Relaxed structures: ZrTi3Si8

One point defect at a time was put into ZrTi3Si8: Si vacancy (site 1 of 3); Si-on-Ti antisite (site 1 of 2). The perfect cell has 24 atoms. Its lattice was held, and the atoms relaxed.

A neutral Si vacancy (site 1 of 3) in ZrTi3Si8 (C222), 24-atom cell, relaxed in PBEsol (GPAW):
23
Lattice="4.1511 -4.3169 4.8413 4.1511 4.3169 4.8413 -4.1511 -4.3169 4.8413" pbc="T T T"
Ti -2.08 -2.169 3.626
Ti 2.097 2.139 3.605
Si 0.752 -2.198 3.652
Si 1.395 0.009 4.84
Si 2.693 -4.334 4.876
Ti 4.144 0.003 4.876
Si -0.704 -2.222 6.021
Si 4.903 -2.119 6.03
Si 3.382 2.121 6.025
Ti 2.071 -2.148 6.057
Si -1.203 -4.317 7.262
Zr 4.108 -4.317 7.262
Si 2.837 0 7.262
Si 5.458 0 7.262
Si -0.704 -6.412 8.503
Si 0.759 -2.205 8.506
Si 3.382 -2.121 8.498
Si 2.693 -4.3 9.647
Ti 4.144 -0.003 9.648
Si 1.395 -0.009 9.684
Ti 2.097 -2.139 10.919
Si 4.91 -2.112 10.859
Zr 4.132 -4.317 12.103

A neutral Si-on-Ti antisite (site 1 of 2) in ZrTi3Si8 (C222), 24-atom cell, relaxed in PBEsol (GPAW):
24
Lattice="4.1511 -4.3169 4.8413 4.1511 4.3169 4.8413 -4.1511 -4.3169 4.8413" pbc="T T T"
Si 2.076 2.158 3.371
Ti -2.076 -2.158 3.632
Si 0.795 -2.195 3.677
Ti 0.004 -4.331 4.871
Si 1.422 0.025 4.864
Ti 4.147 0.014 4.871
Si -0.653 -2.178 5.883
Si 4.804 -2.138 5.883
Ti 2.076 -2.158 6.096
Si 3.454 2.099 6.126
Si -1.248 -4.355 7.252
Si 1.306 -4.305 7.292
Zr 4.188 -4.277 7.27
Zr -0.037 -0.04 7.27
Si 2.845 -0.012 7.292
Si 5.399 0.038 7.252
Si -0.795 -6.439 8.518
Si 0.838 -2.208 8.538
Si 3.314 -2.109 8.538
Si 2.766 -4.311 9.681
Si 1.385 -0.006 9.681
Si 6.88 -0.025 9.706
Ti 2.076 -2.158 10.913
Si 4.848 -2.099 10.968
